Relaxed structures from a DFT study of C on O's site in LiTaO3 (R3c)

They can include metastable forms and reference structures, such as a clean host or a free molecule. Learned potentials proposed many of the starting structures, and made any amorphous part.

A periodic cell (CLi16O47Ta16, charge +3, net moment 1 μB), relaxed in DD-RSH-CAM:
80
Lattice="5.1374 -8.8982 0 -5.1374 -8.8982 0 -5.1374 -2.9661 -9.201" pbc="T T T"
Li -5.073 -11.9 -9.15
Li -2.554 -7.473 -9.138
Ta -7.56 -10.341 -8.555
Ta -5.184 -14.792 -8.46
Ta -5.094 -5.949 -8.508
Ta -2.603 -10.41 -8.426
Li -5.238 -17.66 -8.02
O -4.109 -16.104 -7.524
O -4.544 -13.282 -7.496
O -4.217 -10.631 -7.464
O -7.05 -8.821 -7.529
O -2.002 -8.825 -7.531
O -4.147 -7.178 -7.452
O -4.464 -4.365 -7.532
O -6.755 -15.066 -7.436
O -1.619 -14.978 -7.433
O -6.746 -11.662 -7.448
O -4.194 -19.214 -7.287
O -1.547 -11.595 -7.339
Li -2.646 -13.244 -6.878
Li -5.111 -8.908 -6.855
Li -2.525 -4.483 -6.825
Ta -2.524 -16.214 -6.322
Ta 0.048 -12.044 -6.21
Ta -5.185 -11.884 -6.144
Ta -2.556 -7.467 -6.134
C 0.614 -9.931 -6.02
O -3.709 -17.947 -5.396
O -3.202 -14.862 -5.153
O -6.151 -13.197 -5.167
O -3.541 -12.147 -5.176
O -3.62 -8.731 -5.188
O -6.163 -7.691 -5.186
O -3.482 -3.327 -5.182
O -1.009 -13.124 -5.115
O -5.762 -10.373 -5.145
O -0.947 -7.686 -5.115
O -3.172 -5.957 -5.134
Li -5.155 -14.827 -4.718
Li -5.129 -5.994 -4.572
Li -2.534 -1.662 -4.467
Li -2.901 -10.43 -4.434
Ta -5.217 -8.893 -3.875
Ta -2.601 -13.358 -3.848
Ta -0.005 -8.792 -3.764
Ta -2.571 -4.508 -3.84
O -1.664 -18.025 -2.866
O -1.59 -14.637 -2.853
O -2.006 -11.812 -2.897
O -4.147 -10.157 -2.861
O 0.981 -10.199 -2.943
O -1.626 -9.166 -2.928
O -4.565 -7.378 -2.888
O -1.979 -2.935 -2.894
O -4.223 -13.562 -2.844
O 0.942 -13.59 -2.842
O 0.675 -7.383 -2.846
O -1.549 -5.791 -2.836
Li -5.188 -11.799 -2.387
Li -2.625 -7.429 -2.406
Li -0.007 -11.857 -2.291
Li 2.59 -7.425 -2.177
Ta -0.029 -14.834 -1.604
Ta 2.538 -10.414 -1.561
Ta 0.02 -5.848 -1.55
Ta -2.593 -10.389 -1.548
O -3.585 -11.692 -0.572
O 1.509 -11.675 -0.608
O -0.964 -10.616 -0.59
O 1.981 -8.868 -0.561
O -3.192 -8.846 -0.572
O -0.976 -7.249 -0.565
O 1.598 -6.176 -0.568
O -0.96 -1.735 -0.6
O -0.999 -16.112 -0.521
O -0.61 -13.371 -0.493
O -3.567 -6.189 -0.523
O -0.653 -4.408 -0.528
Li -5.164 -8.915 -0.439
Li 2.474 -13.345 -0.139

A periodic cell (CLi16O47Ta16, charge +2), relaxed in DD-RSH-CAM:
80
Lattice="5.1374 -8.8982 0 -5.1374 -8.8982 0 -5.1374 -2.9661 -9.201" pbc="T T T"
Li -5.119 -11.886 -9.144
Li -2.516 -7.465 -9.119
Ta -5.166 -14.812 -8.466
Ta -7.642 -10.4 -8.531
Ta -5.084 -5.994 -8.531
Ta -2.616 -10.374 -8.45
Li -5.138 -17.833 -7.846
O -4.184 -19.585 -7.72
O -7.095 -8.841 -7.556
O -4.145 -16.162 -7.514
O -6.751 -15.085 -7.452
O -1.626 -15.007 -7.456
O -4.52 -13.303 -7.506
O -6.679 -11.693 -7.52
O -4.215 -10.605 -7.478
O -1.951 -8.825 -7.497
O -4.155 -7.218 -7.454
O -4.44 -4.43 -7.54
O -1.539 -11.56 -7.381
Li -7.635 -13.409 -6.859
Li -2.588 -13.221 -6.846
Li -5.152 -8.923 -6.846
Ta -2.527 -16.208 -6.351
Ta 0.115 -11.963 -6.325
Ta -5.17 -11.887 -6.169
Ta -2.55 -7.461 -6.123
O -3.812 -17.969 -5.384
C 0.372 -9.907 -5.327
O -3.179 -14.821 -5.209
O -6.159 -13.178 -5.195
O -1.003 -13.045 -5.205
O -3.527 -12.116 -5.214
O -5.76 -10.374 -5.181
O -3.631 -8.724 -5.187
O -6.205 -7.739 -5.204
O -3.181 -5.907 -5.183
O -3.479 -3.214 -5.202
O -0.996 -7.684 -5.054
Li -5.115 -14.824 -4.601
Li -0.01 -14.831 -4.585
Li -2.435 -1.665 -4.455
Li -2.886 -10.424 -4.431
Ta -2.574 -13.335 -3.892
Ta -5.204 -8.908 -3.864
Ta -2.58 -4.49 -3.863
Ta -0.125 -8.787 -3.596
O -1.686 -18.049 -2.898
O -1.553 -14.619 -2.924
O 0.931 -13.571 -2.899
O -4.188 -13.523 -2.887
O -1.969 -11.778 -2.944
O -4.181 -10.218 -2.887
O -1.779 -9.112 -2.87
O -4.578 -7.379 -2.921
O 0.757 -7.251 -2.896
O -1.538 -5.735 -2.877
O -2.003 -2.911 -2.898
O 0.915 -10.137 -2.772
Li -5.199 -11.864 -2.4
Li -2.523 -16.296 -2.286
Li -0.014 -11.868 -2.281
Li -2.665 -7.391 -2.249
Ta -0.021 -14.826 -1.61
Ta -2.611 -10.429 -1.551
Ta 0.047 -5.904 -1.578
Ta 2.565 -10.396 -1.524
O -0.975 -7.247 -0.657
O -1.015 -16.079 -0.561
O -0.602 -13.335 -0.556
O -3.578 -11.747 -0.577
O 1.55 -11.688 -0.576
O -0.976 -10.645 -0.587
O -3.161 -8.872 -0.65
O -3.519 -6.178 -0.641
O -0.642 -4.39 -0.582
O -0.945 -1.702 -0.562
O 1.984 -8.85 -0.54
O 1.622 -6.122 -0.546
Li -2.608 -4.495 -0.179
Li -5.079 -8.834 -0.101

A periodic cell (CLi16O47Ta16, charge +1, net moment 1 μB), relaxed in DD-RSH-CAM:
80
Lattice="5.1374 -8.8982 0 -5.1374 -8.8982 0 -5.1374 -2.9661 -9.201" pbc="T T T"
Li -5.111 -11.891 -9.163
Li -2.551 -7.451 -9.115
Ta -7.622 -10.406 -8.555
Ta -5.172 -14.818 -8.462
Ta -5.12 -5.967 -8.475
Ta -2.615 -10.375 -8.449
O -4.165 -19.622 -7.763
Li -5.147 -17.88 -7.709
O -4.162 -16.171 -7.519
O -6.766 -15.069 -7.458
O -1.654 -15.081 -7.459
O -4.515 -13.312 -7.504
O -6.669 -11.7 -7.53
O -4.216 -10.602 -7.481
O -7.092 -8.867 -7.546
O -1.967 -8.821 -7.497
O -4.158 -7.213 -7.453
O -4.492 -4.417 -7.518
O -1.549 -11.57 -7.399
Li -2.562 -13.269 -6.864
Li -5.145 -8.909 -6.854
Li -2.558 -4.482 -6.851
Ta -2.588 -16.295 -6.288
Ta 0.109 -11.853 -6.28
Ta -5.167 -11.892 -6.164
Ta -2.546 -7.449 -6.115
O -3.751 -17.882 -5.353
C 0.339 -9.881 -5.429
O -3.424 -3.277 -5.255
O -3.168 -14.825 -5.211
O -6.131 -13.192 -5.187
O -1.004 -12.999 -5.181
O -3.525 -12.106 -5.21
O -5.769 -10.379 -5.182
O -3.628 -8.725 -5.187
O -6.198 -7.736 -5.193
O -3.207 -5.916 -5.169
O -1.011 -7.593 -5.044
Li -5.119 -14.82 -4.572
Li -0.018 -14.82 -4.611
Li -2.521 -1.624 -4.505
Li -2.864 -10.407 -4.431
Ta -2.557 -13.339 -3.903
Ta -5.202 -8.911 -3.863
Ta -2.584 -4.482 -3.875
Ta -0.091 -8.823 -3.676
O -1.674 -18.037 -2.882
O -1.543 -14.624 -2.929
O 0.934 -13.564 -2.897
O -4.183 -13.527 -2.896
O -1.969 -11.801 -2.921
O -4.179 -10.225 -2.893
O -1.743 -9.165 -2.931
O -4.569 -7.386 -2.911
O 0.743 -7.267 -2.918
O -1.536 -5.732 -2.881
O -2.009 -2.903 -2.906
O 0.933 -10.136 -2.754
Li -2.54 -16.297 -2.277
Li -0.008 -11.861 -2.27
Li -2.632 -7.418 -2.29
Li -0.064 -2.972 -2.346
Ta -0.007 -14.827 -1.597
Ta -2.608 -10.443 -1.558
Ta 0.046 -5.896 -1.595
Ta 2.557 -10.399 -1.529
O -3.14 -8.857 -0.694
O -0.964 -7.255 -0.667
O -1.005 -16.078 -0.557
O -0.612 -13.328 -0.568
O -3.59 -11.717 -0.562
O 1.55 -11.689 -0.569
O -0.969 -10.644 -0.59
O -3.504 -6.162 -0.641
O 1.63 -6.13 -0.566
O -0.621 -4.394 -0.59
O -0.952 -1.709 -0.56
O 1.982 -8.847 -0.544
Li -5.07 -8.855 -0.069
Li -2.583 -4.474 -0.115

A periodic cell (CLi16O47Ta16, net moment 2 μB), relaxed in DD-RSH-CAM:
80
Lattice="5.1374 -8.8982 0 -5.1374 -8.8982 0 -5.1374 -2.9661 -9.201" pbc="T T T"
Li -2.579 -16.322 -9.191
Li -5.132 -11.868 -9.172
Li -2.556 -7.418 -9.182
Ta -5.137 -14.833 -8.482
Ta -7.705 -10.386 -8.481
Ta -2.553 -10.4 -8.462
Ta -5.149 -6.001 -8.513
O -1.548 -11.739 -7.558
O -4.443 -4.445 -7.633
O -4.177 -19.544 -7.544
O -4.118 -16.123 -7.515
O -6.759 -15.083 -7.517
O -1.611 -15.056 -7.513
O -4.532 -13.309 -7.513
O -6.679 -11.674 -7.517
O -4.179 -10.618 -7.501
O -7.099 -8.858 -7.508
O -1.929 -8.883 -7.483
O -4.12 -7.245 -7.517
Li -5.088 -17.804 -6.96
Li -7.658 -13.379 -6.918
Li -2.599 -13.374 -6.888
Li -5.134 -8.909 -6.884
Ta 0.037 -12.038 -6.271
Ta -2.579 -16.32 -6.168
Ta -5.142 -11.864 -6.177
Ta -2.555 -7.429 -6.161
O -3.583 -17.573 -5.188
O -3.176 -14.77 -5.221
O -6.145 -13.158 -5.21
O -0.999 -13.21 -5.231
O -3.516 -12.094 -5.211
O -5.754 -10.339 -5.213
C -0.601 -10.321 -5.246
O -3.59 -8.704 -5.202
O -6.085 -7.642 -5.204
O -0.958 -7.577 -5.159
O -3.19 -5.893 -5.222
O -3.506 -3.23 -5.241
Li -5.116 -14.807 -4.572
Li 2.509 -10.39 -4.607
Li -5.131 -5.958 -4.556
Li -2.728 -10.388 -4.482
Ta -2.578 -13.339 -3.877
Ta -5.16 -8.89 -3.879
Ta -2.568 -4.461 -3.881
Ta -0.032 -8.842 -3.809
O -1.63 -18.017 -2.903
O -1.561 -14.62 -2.899
O 0.943 -13.579 -2.915
O -4.184 -13.531 -2.902
O -1.947 -11.791 -2.946
O -4.124 -10.177 -2.916
O 0.991 -10.15 -2.883
O -1.631 -9.073 -2.855
O -4.537 -7.366 -2.915
O 0.682 -7.263 -2.914
O -1.553 -5.729 -2.899
O -1.984 -2.912 -2.932
Li -2.551 -16.301 -2.271
Li 0 -11.856 -2.317
Li -2.589 -7.394 -2.262
Li -0.016 -2.96 -2.297
Ta -0.001 -14.827 -1.579
Ta -2.575 -10.397 -1.566
Ta 2.566 -10.381 -1.576
Ta 0.029 -5.947 -1.577
O -1.011 -16.118 -0.613
O -0.608 -13.304 -0.613
O -3.571 -11.708 -0.643
O 1.555 -11.673 -0.61
O -0.95 -10.616 -0.6
O -3.175 -8.861 -0.618
O 1.958 -8.85 -0.613
O -0.994 -7.221 -0.614
O -3.509 -6.164 -0.615
O 1.63 -6.151 -0.574
O -0.624 -4.398 -0.633
O -0.943 -1.728 -0.635
Li -5.128 -8.924 -0.035

A periodic cell (CLi16O47Ta16, charge -1, net moment 1 μB), relaxed in DD-RSH-CAM:
80
Lattice="5.1374 -8.8982 0 -5.1374 -8.8982 0 -5.1374 -2.9661 -9.201" pbc="T T T"
Li -5.137 -11.868 -9.195
Li -7.667 -7.416 -9.197
Li -2.575 -7.422 -9.184
Li -5.122 -3.007 -9.145
Ta -5.135 -14.844 -8.475
Ta -7.702 -10.382 -8.483
Ta -2.559 -10.398 -8.477
Ta -5.129 -5.967 -8.501
O -4.177 -19.537 -7.559
O -1.556 -11.736 -7.579
O -4.488 -4.427 -7.611
O -4.124 -16.129 -7.5
O -6.76 -15.072 -7.516
O -1.616 -15.062 -7.532
O -4.525 -13.313 -7.511
O -6.684 -11.672 -7.511
O -4.18 -10.619 -7.507
O -7.089 -8.854 -7.51
O -1.937 -8.876 -7.5
O -4.112 -7.242 -7.52
Li -5.074 -17.848 -6.918
Li -2.558 -13.379 -6.889
Li -5.128 -8.899 -6.895
Li -2.598 -4.455 -6.908
Ta -2.563 -16.313 -6.167
Ta -5.14 -11.876 -6.177
Ta -0.021 -11.902 -6.197
Ta -2.549 -7.432 -6.167
C -0.699 -10.287 -5.265
O -3.172 -14.766 -5.229
O -6.145 -13.159 -5.206
O -1.007 -13.228 -5.214
O -3.527 -12.099 -5.203
O -5.749 -10.339 -5.215
O -3.585 -8.7 -5.203
O -6.055 -7.631 -5.214
O -0.947 -7.577 -5.183
O -3.188 -5.895 -5.224
O -3.514 -3.221 -5.221
O -3.52 -17.541 -5.146
Li 2.518 -10.392 -4.602
Li -5.126 -5.941 -4.605
Li -2.673 -10.395 -4.507
Li 0.039 -5.946 -4.546
Ta -2.553 -13.338 -3.886
Ta -5.151 -8.896 -3.883
Ta -0.054 -8.933 -3.881
Ta -2.58 -4.452 -3.889
O -1.63 -18.018 -2.914
O -1.565 -14.634 -2.89
O 0.937 -13.576 -2.914
O -4.179 -13.545 -2.917
O -1.946 -11.807 -2.917
O -4.121 -10.178 -2.917
O 0.992 -10.19 -2.904
O -4.529 -7.371 -2.911
O 0.629 -7.274 -2.935
O -1.575 -5.722 -2.896
O -1.974 -2.913 -2.932
O -1.631 -9.063 -2.801
Li -0.006 -11.865 -2.31
Li -2.569 -7.395 -2.262
Li 2.535 -7.415 -2.316
Li -0.006 -2.987 -2.261
Ta -0.001 -14.839 -1.581
Ta -2.559 -10.372 -1.572
Ta 2.569 -10.387 -1.583
Ta 0.027 -5.96 -1.607
O -1 -16.121 -0.604
O -0.603 -13.309 -0.609
O -3.57 -11.688 -0.634
O 1.561 -11.673 -0.606
O -0.942 -10.618 -0.592
O -3.182 -8.861 -0.6
O 1.948 -8.851 -0.631
O -0.998 -7.219 -0.607
O -3.505 -6.159 -0.618
O 1.635 -6.162 -0.594
O -0.6 -4.392 -0.65
O -0.947 -1.722 -0.641

A periodic cell (CLi16O47Ta16, charge -2), relaxed in DD-RSH-CAM:
80
Lattice="5.1374 -8.8982 0 -5.1374 -8.8982 0 -5.1374 -2.9661 -9.201" pbc="T T T"
Li -2.593 -7.432 -9.179
Li -5.128 -3.026 -9.108
Ta -5.139 -14.845 -8.473
Ta -7.702 -10.383 -8.483
Ta -2.554 -10.397 -8.474
Ta -5.124 -5.955 -8.501
O -1.558 -11.737 -7.591
O -4.486 -4.446 -7.607
O -4.171 -19.535 -7.548
O -4.136 -16.134 -7.498
O -6.763 -15.053 -7.517
O -1.627 -15.075 -7.534
O -4.519 -13.312 -7.511
O -6.681 -11.673 -7.51
O -4.18 -10.618 -7.503
O -7.085 -8.855 -7.514
O -1.954 -8.845 -7.527
O -4.113 -7.24 -7.516
Li -2.528 -13.376 -6.894
Li 0.009 -8.972 -6.896
Li -5.119 -8.888 -6.904
Li -2.633 -4.439 -6.891
Ta -2.569 -16.312 -6.174
Ta -5.138 -11.88 -6.175
Ta -2.54 -7.425 -6.163
Ta -0.04 -11.82 -6.144
C -0.715 -10.29 -5.261
O -3.527 -17.558 -5.164
O -3.176 -14.773 -5.231
O -6.127 -13.168 -5.202
O -1.026 -13.219 -5.213
O -3.527 -12.094 -5.2
O -5.748 -10.34 -5.214
O -3.592 -8.69 -5.204
O -6.066 -7.635 -5.213
O -0.945 -7.526 -5.184
O -3.194 -5.893 -5.222
O -3.466 -3.226 -5.222
Li 2.511 -10.404 -4.584
Li -5.131 -5.926 -4.628
Li -2.66 -10.375 -4.527
Li 0.044 -5.958 -4.519
Ta -0.079 -9.016 -3.975
Ta -2.548 -13.337 -3.888
Ta -5.15 -8.897 -3.879
Ta -2.582 -4.436 -3.898
O -1.619 -18.009 -2.905
O -1.562 -14.641 -2.893
O 0.935 -13.57 -2.914
O -4.181 -13.548 -2.926
O -1.956 -11.825 -2.896
O -4.126 -10.183 -2.918
O 1.039 -10.183 -2.868
O -4.522 -7.369 -2.912
O 0.623 -7.277 -2.921
O -1.582 -5.72 -2.895
O -1.952 -2.918 -2.92
O -1.643 -9.094 -2.822
Li 0.004 -11.84 -2.348
Li -2.548 -7.404 -2.278
Li 2.508 -7.42 -2.315
Li -0.007 -3 -2.238
Ta 0.001 -14.837 -1.582
Ta -2.554 -10.367 -1.577
Ta 2.555 -10.387 -1.585
Ta 0.032 -5.987 -1.631
O -0.587 -4.397 -0.655
O -0.991 -16.118 -0.6
O -0.603 -13.307 -0.61
O -3.563 -11.69 -0.637
O 1.567 -11.678 -0.591
O -0.936 -10.614 -0.594
O -3.188 -8.86 -0.6
O 1.958 -8.848 -0.616
O -1.009 -7.229 -0.606
O -3.505 -6.155 -0.616
O 1.638 -6.172 -0.597
O -0.941 -1.723 -0.64
Li 0.006 -8.894 -0.006
Li -2.502 -4.449 -0.006

A periodic cell (CLi16O47Ta16), relaxed in DD-RSH-CAM:
80
Lattice="5.1374 -8.8982 0 -5.1374 -8.8982 0 -5.1374 -2.9661 -9.201" pbc="T T T"
Li -5.166 -11.864 -9.172
Li 0.037 -11.82 -9.11
Li -7.668 -7.408 -9.12
Ta -2.622 -10.426 -8.55
Ta -7.676 -10.368 -8.49
Ta -5.119 -14.821 -8.437
Ta -5.157 -5.836 -8.435
O -2.073 -8.791 -7.737
O -4.192 -19.507 -7.609
O -1.577 -11.685 -7.582
O -4.117 -16.136 -7.467
O -1.619 -15.046 -7.49
O -4.505 -13.296 -7.486
O -6.691 -11.663 -7.508
O -4.222 -10.608 -7.536
O -7.103 -8.843 -7.476
O -4.18 -7.24 -7.463
O -4.554 -4.366 -7.48
Li -5.191 -17.809 -7.379
O -6.691 -15.1 -7.397
Li -5.204 -8.931 -6.863
Li -2.624 -4.385 -6.86
Li -2.523 -13.344 -6.842
Ta -2.689 -7.482 -6.303
Ta -5.136 -11.85 -6.171
Ta -2.579 -16.321 -6.117
Ta -0.099 -11.602 -6.149
C -0.743 -9.879 -5.494
O -1.003 -8.475 -5.486
O -3.169 -14.742 -5.206
O -6.159 -13.127 -5.208
O -1.055 -13.044 -5.169
O -3.548 -12.059 -5.172
O -5.762 -10.315 -5.214
O -3.631 -8.734 -5.219
O -6.057 -7.601 -5.18
O -3.07 -5.968 -5.203
O -3.55 -3.166 -5.186
O -3.46 -17.547 -5.028
Li -0.004 -14.762 -4.634
Li -7.671 -10.397 -4.625
Li -2.682 -10.389 -4.496
Li -5.007 -14.617 -4.42
Ta -2.518 -13.312 -3.882
Ta -5.154 -8.884 -3.863
Ta -2.609 -4.409 -3.923
Ta 0.072 -8.989 -3.737
O 0.537 -7.275 -3.037
O -1.634 -18.039 -2.892
O -1.551 -14.615 -2.892
O 0.927 -13.585 -2.939
O -4.198 -13.532 -2.915
O -1.95 -11.792 -2.867
O -4.109 -10.169 -2.89
O -4.507 -7.374 -2.898
O -1.573 -5.702 -2.922
O -1.939 -2.924 -2.895
O 0.998 -10.318 -2.843
O -1.584 -9.109 -2.819
Li -2.622 -16.257 -2.343
Li -5.113 -11.867 -2.295
Li -2.545 -7.406 -2.29
Li -0.028 -11.939 -2.231
Ta 0.021 -14.846 -1.585
Ta 2.605 -10.428 -1.559
Ta -0.043 -5.873 -1.604
Ta -2.57 -10.382 -1.531
O 1.92 -8.87 -0.665
O 1.612 -6.217 -0.726
O -0.995 -16.113 -0.61
O -0.566 -13.298 -0.599
O -3.561 -11.68 -0.553
O -3.17 -8.842 -0.607
O -1.016 -7.207 -0.623
O -3.497 -6.131 -0.603
O -0.604 -4.375 -0.599
O -0.908 -1.691 -0.594
O 1.605 -11.678 -0.544
O -0.944 -10.626 -0.545
Li -2.555 -13.445 -0.152
